Relaxed structures: InGaP2

In InGaP2, every P atom was replaced by N, As or Sb. Each began in the structure of InGaP2, and the atoms and the lattice relaxed within its symmetry.

InGaAs2 (P-4m2), held on the lattice of InGaP2, relaxed in PBEsol (VASP):
{"group": "P-4m2", "cell": {"a": 3.989, "c": 5.688}, "sites": [["As", "2g", 0, 0.5, 0.2287], ["Ga", "1a", 0, 0, 0], ["In", "1c", 0.5, 0.5, 0.5]]}

InGaAs2 (P-4m2), held on the lattice of InGaP2, relaxed in LDA (ABINIT):
{"group": "P-4m2", "cell": {"a": 3.953, "c": 5.635}, "sites": [["As", "2g", 0, 0.5, 0.2287], ["Ga", "1a", 0, 0, 0], ["In", "1c", 0.5, 0.5, 0.5]]}
